Relaxed structures: Li2Sr2PAs

In Li2Sr2PAs, every As atom was replaced by Sb or Bi. Each began in the structure of Li2Sr2PAs, and the atoms and the lattice relaxed within its symmetry.

Li2Sr2PAs (P-6m2), relaxed in PBEsol (GPAW):
{"group": "P-6m2", "cell": {"a": 4.416, "c": 7.98}, "sites": [["As", "1f", "2/3", "1/3", 0.5], ["Li", "1b", 0, 0, 0.5], ["Li", "1e", "2/3", "1/3", 0], ["P", "1a", 0, 0, 0], ["Sr", "2h", "1/3", "2/3", 0.2462]]}

Li2Sr2PSb (P-6m2), relaxed in PBEsol (GPAW):
{"group": "P-6m2", "cell": {"a": 4.566, "c": 8.131}, "sites": [["Li", "1b", 0, 0, 0.5], ["Li", "1e", "2/3", "1/3", 0], ["P", "1a", 0, 0, 0], ["Sb", "1f", "2/3", "1/3", 0.5], ["Sr", "2h", "1/3", "2/3", 0.2373]]}

Li2Sr2PSb (P-6m2), relaxed in r2SCAN (VASP):
{"group": "P-6m2", "cell": {"a": 4.589, "c": 8.303}, "sites": [["Li", "1b", 0, 0, 0.5], ["Li", "1e", "2/3", "1/3", 0], ["P", "1a", 0, 0, 0], ["Sb", "1f", "2/3", "1/3", 0.5], ["Sr", "2h", "1/3", "2/3", 0.2371]]}

Li2Sr2PBi (P-6m2), relaxed in PBEsol (GPAW):
{"group": "P-6m2", "cell": {"a": 4.613, "c": 8.199}, "sites": [["Bi", "1f", "2/3", "1/3", 0.5], ["Li", "1b", 0, 0, 0.5], ["Li", "1e", "2/3", "1/3", 0], ["P", "1a", 0, 0, 0], ["Sr", "2h", "1/3", "2/3", 0.2344]]}

Li2Sr2PBi (P-6m2), relaxed in r2SCAN (VASP):
{"group": "P-6m2", "cell": {"a": 4.628, "c": 8.355}, "sites": [["Bi", "1f", "2/3", "1/3", 0.5], ["Li", "1b", 0, 0, 0.5], ["Li", "1e", "2/3", "1/3", 0], ["P", "1a", 0, 0, 0], ["Sr", "2h", "1/3", "2/3", 0.2347]]}

Li2Sr2PSb (P-6m2), held on the lattice of Li2Sr2PAs, relaxed in HSE06 (VASP):
{"group": "P-6m2", "cell": {"a": 4.42, "c": 8.111}, "sites": [["Li", "1b", 0, 0, 0.5], ["Li", "1e", "2/3", "1/3", 0], ["P", "1a", 0, 0, 0], ["Sb", "1f", "2/3", "1/3", 0.5], ["Sr", "2h", "1/3", "2/3", 0.2362]]}

Li2Sr2PSb (P-6m2), held on the lattice of Li2Sr2PAs, relaxed in PBEsol (GPAW):
{"group": "P-6m2", "cell": {"a": 4.417, "c": 7.98}, "sites": [["Li", "1b", 0, 0, 0.5], ["Li", "1e", "2/3", "1/3", 0], ["P", "1a", 0, 0, 0], ["Sb", "1f", "2/3", "1/3", 0.5], ["Sr", "2h", "1/3", "2/3", 0.2364]]}

Li2Sr2PSb (P-6m2), held on the lattice of Li2Sr2PAs, relaxed in r2SCAN (VASP):
{"group": "P-6m2", "cell": {"a": 4.426, "c": 8.127}, "sites": [["Li", "1b", 0, 0, 0.5], ["Li", "1e", "2/3", "1/3", 0], ["P", "1a", 0, 0, 0], ["Sb", "1f", "2/3", "1/3", 0.5], ["Sr", "2h", "1/3", "2/3", 0.2361]]}
